Relaxed structures: Mg3ZnO4

Biaxial strain was applied to Mg3ZnO4 in the (001) plane. Positive strain is tensile. Indices refer to the conventional cell of the ordered crystal (C2/m). On the cubic axes of the simpler crystal in which Mg and Zn aren't told apart, (001) is of the type {311}. The atoms and the rest of the lattice relaxed, so that the only stress is the imposed one.

Mg3ZnO4 (C2/m), -1.2% biaxial strain in the (001) plane, relaxed in PBEsol (VASP):
{"group": "C2/m", "cell": {"a": 9.785, "b": 2.955, "c": 5.209, "beta": 99.64}, "sites": [["Mg", "2c", 0, 0, 0.5], ["Mg", "4i", 0.2474, 0, 0.2488], ["O", "4i", 0.126, 0.5, 0.3804], ["O", "4i", 0.128, 0, 0.8725], ["Zn", "2b", 0, 0.5, 0]]}

Mg3ZnO4 (C2/m), -2.4% biaxial strain in the (001) plane, relaxed in PBEsol (VASP):
{"group": "C2/m", "cell": {"a": 9.666, "b": 2.92, "c": 5.248, "beta": 99.29}, "sites": [["Mg", "2c", 0, 0, 0.5], ["Mg", "4i", 0.2473, 0, 0.249], ["O", "4i", 0.1262, 0.5, 0.3813], ["O", "4i", 0.128, 0, 0.8727], ["Zn", "2b", 0, 0.5, 0]]}

Mg3ZnO4 (C2/m), -3.6% biaxial strain in the (001) plane, relaxed in PBEsol (VASP):
{"group": "C2/m", "cell": {"a": 9.547, "b": 2.884, "c": 5.291, "beta": 99.01}, "sites": [["Mg", "2c", 0, 0, 0.5], ["Mg", "4i", 0.2472, 0, 0.2492], ["O", "4i", 0.1263, 0.5, 0.382], ["O", "4i", 0.128, 0, 0.8728], ["Zn", "2b", 0, 0.5, 0]]}

Mg3ZnO4 (C2/m), -3.6% biaxial strain in the (001) plane, other dimensions held, relaxed in PBEsol (VASP):
{"group": "C2/m", "cell": {"a": 9.547, "b": 2.884, "c": 5.168, "beta": 99.7}, "sites": [["Mg", "2c", 0, 0, 0.5], ["Mg", "4i", 0.2472, 0, 0.2489], ["O", "4i", 0.1261, 0.5, 0.3812], ["O", "4i", 0.1283, 0, 0.8719], ["Zn", "2b", 0, 0.5, 0]]}
